Crystal record: YMn4Si2 (Cmmm)

The starting structure is a calculated one, made by putting other elements into a structure from the Materials Project or the Crystallography Open Database and relaxing it with the learned potential PET-OMat.

How was it computed?
We optimised the atoms and lattice with plane-wave r2SCAN in our DFT code, keeping the symmetry. We then ran the hybrid HSE06 (our DFT code) on the result. For comparison we relaxed it with PBEsol (our DFT code) and the machine-learned potential SevenNet-l3i5.

Computing times, on virtual CPUs of a shared AMD EPYC server
Method | k-points | One run
r2SCAN (our DFT code) | 11×11×10 | 1.7 min on 1 CPU
r2SCAN (VASP) | 11×11×10 | not given
PBEsol (our DFT code) | 11×11×10 | 60 s on 1 CPU
r2SCAN+rVV10 (VASP) | 11×11×10 | not given
r2SCAN-L (VASP) | 11×11×10 | not given
HSE06 (our DFT code) | 10×10×10 | 44 s on 12 CPUs
HISS (our DFT code) | 10×10×10 | 56 s on 12 CPUs
SevenNet-l3i5 | n/a | under 1 s on 1 CPU
One run is the wall time to compute the 7-atom cell from scratch, at fixed geometry with those k-points, plus any analysis of its bands, orbitals and charges, which differs between methods.

The properties listed below are for a state with no moment on Mn. The formation energy's elemental references include antiferromagnetic fcc Mn. HSE06 tends to make a metal's bands too wide and its moments too large, so a GGA is often nearer to measurement. The density of states is a broadened average over interpolated bands, and can be 20% or more from the value at the Fermi level itself.

What does the calculation predict?
Property | r2SCAN | HSE06 | PBEsol | SevenNet-l3i5
Formation energy (eV/atom) | −0.267 | n/a | −0.558 | −0.465
Volume per atom (Å³) | 13.68 | n/a | 13.47 | 13.88
Bulk modulus (GPa) | n/a | n/a | 186 | 125
Density of states at E_F (states/eV per atom) | 0.60 | 0.44 | 0.65 | n/a
Shear modulus (GPa) | n/a | n/a | 130 | 45
Debye temperature from elasticity (K) | n/a | n/a | 623 | 372

It has no band gap in r2SCAN, and the states at the Fermi level are mainly Mn d. It has none in HSE06 or HISS either.

What is known of its stability?
At 0 K, PBEsol finds no imaginary vibration at the zone centre.

Where are the atoms?
The crystal is orthorhombic (Cmmm). Its primitive cell in POSCAR format:
YMn4Si2
1.0
1.9314 -6.4558 0
1.9314 6.4558 0
0 0 3.8396
Si Mn Y
2 4 1
Direct
0.5953 0.4047 0.5
0.4047 0.5953 0.5
0.7015 0.2985 0
0.2985 0.7015 0
0.7988 0.2012 0.5
0.2012 0.7988 0.5
0 0 0